Relaxed structures: Ti2TaMoSi4

One point defect at a time was put into Ti2TaMoSi4: Mo-on-Ti antisite (next to 4 Mo, 6 Si and 2 Ti); Mo vacancy. The perfect cell has 32 atoms. Its lattice was held, and the atoms relaxed.

Ti2TaMoSi4 (Pmm2), relaxed in r2SCAN (VASP):
{"group": "Pmm2", "cell": {"a": 3.24, "b": 7.87, "c": 4.693}, "sites": [["Mo", "1b", 0, 0.5, 0.9903], ["Si", "2g", 0, 0.2515, 0.6129], ["Si", "2h", 0.5, 0.255, 0.1045], ["Ta", "1c", 0.5, 0, 0.4926], ["Ti", "1a", 0, 0, 0.9947], ["Ti", "1d", 0.5, 0.5, 0.4937]]}

Ti2TaMoSi4 (Pmm2), relaxed in PBEsol (VASP):
{"group": "Pmm2", "cell": {"a": 3.171, "b": 7.919, "c": 4.685}, "sites": [["Mo", "1b", 0, 0.5, 0.9867], ["Si", "2g", 0, 0.2519, 0.6172], ["Si", "2h", 0.5, 0.2551, 0.1089], ["Ta", "1c", 0.5, 0, 0.4882], ["Ti", "1a", 0, 0, 0.9903], ["Ti", "1d", 0.5, 0.5, 0.4886]]}

A neutral Mo-on-Ti antisite (next to 4 Mo, 6 Si and 2 Ti) in Ti2TaMoSi4 (Pmm2), 32-atom cell, relaxed in r2SCAN (VASP):
{"group": "Amm2", "cell": {"a": 7.87, "b": 12.959, "c": 9.386}, "sites": [["Mo", "2b", 0.5, 0, 0.8867], ["Mo", "4e", 0.5, 0.1252, 0.6292], ["Mo", "4e", 0.5, 0.1261, 0.1322], ["Si", "4c", 0.2539, 0, 0.5685], ["Si", "4c", 0.2566, 0, 0.0744], ["Si", "8f", 0.2512, 0.1261, 0.319], ["Si", "8f", 0.2544, 0.1211, 0.8156], ["Si", "8f", 0.2548, 0.2494, 0.5722], ["Ta", "2a", 0, 0, 0.379], ["Ta", "2a", 0, 0, 0.8815], ["Ta", "4d", 0, 0.2484, 0.8792], ["Ti", "2b", 0.5, 0, 0.3785], ["Ti", "4d", 0, 0.1247, 0.629], ["Ti", "4d", 0, 0.1253, 0.1285], ["Ti", "4e", 0.5, 0.2486, 0.8767]]}

A neutral Mo-on-Ti antisite (next to 4 Mo, 6 Si and 2 Ti) in Ti2TaMoSi4 (Pmm2), 32-atom cell, relaxed in PBEsol (VASP):
{"group": "Amm2", "cell": {"a": 7.919, "b": 12.686, "c": 9.369}, "sites": [["Mo", "2b", 0.5, 0, 0.8879], ["Mo", "4e", 0.5, 0.1251, 0.6312], ["Mo", "4e", 0.5, 0.1261, 0.1335], ["Si", "4c", 0.254, 0, 0.5665], ["Si", "4c", 0.2563, 0, 0.0724], ["Si", "8f", 0.2516, 0.126, 0.3165], ["Si", "8f", 0.2544, 0.1215, 0.8149], ["Si", "8f", 0.2548, 0.2491, 0.5698], ["Ta", "2a", 0, 0, 0.3807], ["Ta", "2a", 0, 0, 0.8834], ["Ta", "4d", 0, 0.2487, 0.8811], ["Ti", "2b", 0.5, 0, 0.3805], ["Ti", "4d", 0, 0.1245, 0.6311], ["Ti", "4d", 0, 0.1255, 0.1303], ["Ti", "4e", 0.5, 0.249, 0.8792]]}

A neutral Mo vacancy in Ti2TaMoSi4 (Pmm2), 32-atom cell, relaxed in r2SCAN (VASP):
{"group": "Amm2", "cell": {"a": 7.87, "b": 12.959, "c": 9.386}, "sites": [["Mo", "2b", 0.5, 0, 0.509], ["Mo", "4e", 0.5, 0.2483, 0.5016], ["Si", "4c", 0.252, 0, 0.1747], ["Si", "4c", 0.2535, 0, 0.7083], ["Si", "8f", 0.2524, 0.2482, 0.6899], ["Si", "8f", 0.2561, 0.1225, 0.9654], ["Si", "8f", 0.2586, 0.1222, 0.4393], ["Ta", "4d", 0, 0.1232, 0.2502], ["Ta", "4d", 0, 0.1267, 0.7571], ["Ti", "2a", 0, 0, 0.5074], ["Ti", "2a", 0, 0, 0.9968], ["Ti", "4d", 0, 0.2461, 0.5002], ["Ti", "4e", 0.5, 0.1195, 0.2377], ["Ti", "4e", 0.5, 0.1298, 0.7639]]}

A neutral Mo vacancy in Ti2TaMoSi4 (Pmm2), 32-atom cell, relaxed in PBEsol (VASP):
{"group": "Amm2", "cell": {"a": 7.919, "b": 12.686, "c": 9.369}, "sites": [["Mo", "2b", 0.5, 0, 0.5089], ["Mo", "4e", 0.5, 0.2497, 0.003], ["Si", "4c", 0.2506, 0, 0.1816], ["Si", "4c", 0.2548, 0, 0.7011], ["Si", "8f", 0.2531, 0.2487, 0.6884], ["Si", "8f", 0.2576, 0.1242, 0.4414], ["Si", "8f", 0.2587, 0.1183, 0.9567], ["Ta", "4d", 0, 0.1241, 0.2554], ["Ta", "4d", 0, 0.126, 0.7571], ["Ti", "2a", 0, 0, 0.0017], ["Ti", "2a", 0, 0, 0.508], ["Ti", "4d", 0, 0.2488, 0.5025], ["Ti", "4e", 0.5, 0.1202, 0.2439], ["Ti", "4e", 0.5, 0.1288, 0.763]]}
